Relaxed structures: AlB2

In AlB2, every Al atom was replaced by V, Zr or Hf. Each began in the structure of AlB2, and the atoms and the lattice relaxed within its symmetry.

AlB2 (P6/mmm), relaxed in vdW-DF-cx (VASP):
{"group": "P6/mmm", "cell": {"a": 3.01, "c": 3.275}, "sites": [["Al", "1a", 0, 0, 0], ["B", "2d", "1/3", "2/3", 0.5]]}

AlB2 (P6/mmm), relaxed in optB88-vdW (CP2K):
{"group": "P6/mmm", "cell": {"a": 3.004, "c": 3.3}, "sites": [["Al", "1a", 0, 0, 0], ["B", "2d", "1/3", "2/3", 0.5]]}

VB2 (P6/mmm), relaxed in vdW-DF-cx (VASP):
{"group": "P6/mmm", "cell": {"a": 2.993, "c": 3.007}, "sites": [["B", "2d", "1/3", "2/3", 0.5], ["V", "1a", 0, 0, 0]]}

ZrB2 (P6/mmm), relaxed in vdW-DF-cx (VASP):
{"group": "P6/mmm", "cell": {"a": 3.166, "c": 3.523}, "sites": [["B", "2d", "1/3", "2/3", 0.5], ["Zr", "1a", 0, 0, 0]]}

HfB2 (P6/mmm), held on the lattice of AlB2, relaxed in vdW-DF-cx (VASP):
{"group": "P6/mmm", "cell": {"a": 3.01, "c": 3.275}, "sites": [["B", "2d", "1/3", "2/3", 0.5], ["Hf", "1a", 0, 0, 0]]}
